RbLiBi2O6 (R32)

RbLiBi2O6 was modelled from KLiNb2O6 (R32; itself made from LiNbO3 by substitution) by replacing Nb by Bi, then replacing K by Rb.

How was it computed?
Structure relaxed by PBEsol in the program VASP. Relaxed separately: the machine-learned potential SevenNet-0+D3(BJ).

Computing times, on virtual CPUs of a shared server
Method | k-points | One run
PBEsol (VASP) | 5×5×5 | 2.1 min on 1 CPU
revTPSS (VASP) | 5×5×5 | 4.4 min on 1 CPU
SevenNet-0+D3(BJ) | n/a | under 1 s on 1 CPU
One run is the wall time to compute the 10-atom cell from scratch, at fixed geometry with those k-points, plus any analysis of its bands, orbitals and charges, which differs between methods.

A machine-learned potential finds that this structure, once disturbed, distorts and gains at least 25 meV per atom.

Where are the atoms?
The crystal is trigonal, R32 (No. 155, hexagonal axes), with a = 5.791 Å, c = 14.464 Å. Its sites are Li 3a (0, 0, 0); O 9e (0, 0.4518, 1/2), 9d (0, 0.6176, 0); Rb 3b (0, 0, 1/2); Bi 6c (0, 0, 0.2519). Rb has 3 O at 2.62 Å; Li has 3 O at 2.21 Å; Bi has 6 O at 2.10 to 2.16 Å.

What does the calculation predict?
Method | Formation energy (eV/atom) | Volume per atom (Å³)
PBEsol | −1.121 | 14.01
SevenNet-0+D3(BJ) | −1.150 | 14.34

It has no band gap in PBEsol.

What is known of its stability?
At 0 K, SevenNet-0+D3(BJ) finds it unstable, with imaginary vibration at the zone centre (down to 211i cm⁻¹).